Relaxed structures: Ce2NAs

Films of Ce2NAs with (11-20) faces were cut to different thicknesses. Each has the bulk's composition, and bare surfaces. Indices refer to the conventional cell of the ordered crystal (R-3m). The in-plane lattice was held at the bulk's, and all atoms relaxed.

The (11-20) surface of Ce2NAs (R-3m), 3.8 Å film, relaxed in PBEsol:
8
Lattice="6.8068 0 0 -2.0814 6.1783 0 0 0 14.882" pbc="T T F"
As -1.041 3.089 6.167
Ce 1.416 1.333 6.618
Ce 3.31 4.845 6.618
N 3.403 0 7.307
N 2.363 3.089 7.575
Ce 4.35 1.756 8.264
Ce 0.375 4.422 8.264
As 0 0 8.715

The (11-20) surface of Ce2NAs (R-3m), 5.6 Å film, relaxed in PBEsol:
12
Lattice="6.8068 0 0 -2.0814 6.1783 0 0 0 16.764" pbc="T T F"
As -1.041 3.089 6.202
Ce 1.634 1.489 6.579
Ce 3.091 4.689 6.579
N 3.403 0 6.923
As 0 0 8.382
Ce 4.426 1.574 8.382
N 2.363 3.089 8.382
Ce 0.299 4.604 8.382
N 3.403 0 9.841
Ce 1.634 1.489 10.185
Ce 3.091 4.689 10.185
As -1.041 3.089 10.562

The (11-20) surface of Ce2NAs (R-3m), 7.5 Å film, relaxed in PBEsol:
16
Lattice="6.8068 0 0 -2.0814 6.1783 0 0 0 18.646" pbc="T T F"
As -1.041 3.089 6.214
Ce 1.573 1.504 6.532
Ce 3.153 4.675 6.532
N 3.403 0 6.998
N 2.363 3.089 8.055
As 0 0 8.269
Ce 4.393 1.556 8.336
Ce 0.333 4.623 8.336
Ce 1.373 1.533 10.31
Ce 3.352 4.645 10.31
As -1.041 3.089 10.377
N 3.403 0 10.591
N 2.363 3.089 11.648
Ce 4.193 1.586 12.114
Ce 0.532 4.593 12.114
As 0 0 12.432
